Relaxed structures: Ge5Si

Films of Ge5Si with (11-20) faces were cut to different thicknesses. Hydrogen caps every broken bond. Indices refer to the conventional cell of the ordered crystal (P3m1). On the cubic axes of the simpler crystal in which Si and Ge aren't told apart, (11-20) is of the type {110}. The in-plane lattice was held at the bulk's, and all atoms relaxed.

The (11-20) surface of Ge5Si (P3m1), 4.0 Å film, hydrogen-capped, relaxed in PBE (GPAW):
24
Lattice="9.8832 0 0 0 6.9971 0 0 0 17.5828" pbc="T T F"
H 2.813 0.428 6.54
H 9.38 2.784 6.52
H 2.998 4.221 6.527
H 9.529 6.574 6.543
H 6.265 1.808 6.592
H 6.053 5.14 6.557
Si 5.747 1.13 7.833
Ge 3.338 1.176 7.812
Ge 0.015 3.519 7.803
Ge 2.476 3.482 7.806
Ge 9.032 5.82 7.823
Ge 6.566 5.857 7.851
Ge 6.566 2.359 9.731
Si 5.747 4.629 9.75
Ge 0.015 0.02 9.78
Ge 9.032 2.322 9.76
Ge 3.338 4.674 9.77
Ge 2.476 6.98 9.777
H 6.053 1.642 11.026
H 9.529 3.076 11.04
H 2.813 3.926 11.042
H 6.265 5.307 10.99
H 2.998 0.723 11.056
H 9.38 6.282 11.062

The (11-20) surface of Ge5Si (P3m1), 6.1 Å film, hydrogen-capped, relaxed in PBE (GPAW):
30
Lattice="9.8832 0 0 0 6.9971 0 0 0 19.6032" pbc="T T F"
H 2.835 0.425 6.529
H 9.372 2.764 6.526
H 2.993 4.235 6.527
H 9.517 6.569 6.527
H 6.293 1.817 6.62
H 6.028 5.146 6.573
Ge 3.348 1.177 7.806
Ge 0.009 3.511 7.804
Ge 2.475 3.484 7.804
Ge 9.027 5.818 7.814
Si 5.759 1.142 7.856
Ge 6.559 5.854 7.868
Ge 0.007 0.001 9.802
Ge 2.49 0.002 9.802
Ge 6.555 2.342 9.802
Ge 9.047 2.333 9.802
Si 5.751 4.647 9.802
Ge 3.324 4.661 9.802
Si 5.759 1.142 11.747
Ge 6.559 5.854 11.735
Ge 3.348 1.177 11.797
Ge 0.009 3.511 11.8
Ge 2.475 3.484 11.8
Ge 9.027 5.818 11.789
H 6.293 1.817 12.983
H 6.028 5.146 13.031
H 2.835 0.425 13.074
H 9.372 2.764 13.077
H 2.993 4.235 13.076
H 9.517 6.569 13.076

The (11-20) surface of Ge5Si (P3m1), 8.1 Å film, hydrogen-capped, relaxed in PBE (GPAW):
36
Lattice="9.8832 0 0 0 6.9971 0 0 0 21.6236" pbc="T T F"
H 2.844 0.423 6.523
H 9.374 2.76 6.52
H 2.993 4.237 6.521
H 9.51 6.572 6.522
H 6.307 1.821 6.64
H 6.011 5.143 6.592
Ge 3.351 1.18 7.801
Ge 0.009 3.511 7.797
Ge 2.477 3.484 7.797
Ge 9.024 5.815 7.807
Si 5.76 1.143 7.87
Ge 6.557 5.854 7.88
Ge 2.489 0.003 9.798
Ge 6.551 2.338 9.825
Ge 9.047 2.335 9.802
Ge 3.328 4.661 9.8
Si 5.757 4.655 9.823
Ge 0.004 6.995 9.798
Ge 3.328 1.162 11.824
Si 5.757 1.156 11.8
Ge 0.004 3.497 11.825
Ge 2.489 3.502 11.826
Ge 6.551 5.837 11.799
Ge 9.047 5.833 11.821
Ge 6.557 2.356 13.744
Ge 0.009 0.012 13.826
Ge 9.024 2.317 13.816
Si 5.76 4.641 13.754
Ge 3.351 4.679 13.823
Ge 2.477 6.982 13.827
H 6.011 1.645 15.031
H 6.307 5.32 14.984
H 2.993 0.739 15.103
H 9.51 3.074 15.102
H 2.844 3.922 15.1
H 9.374 6.259 15.104
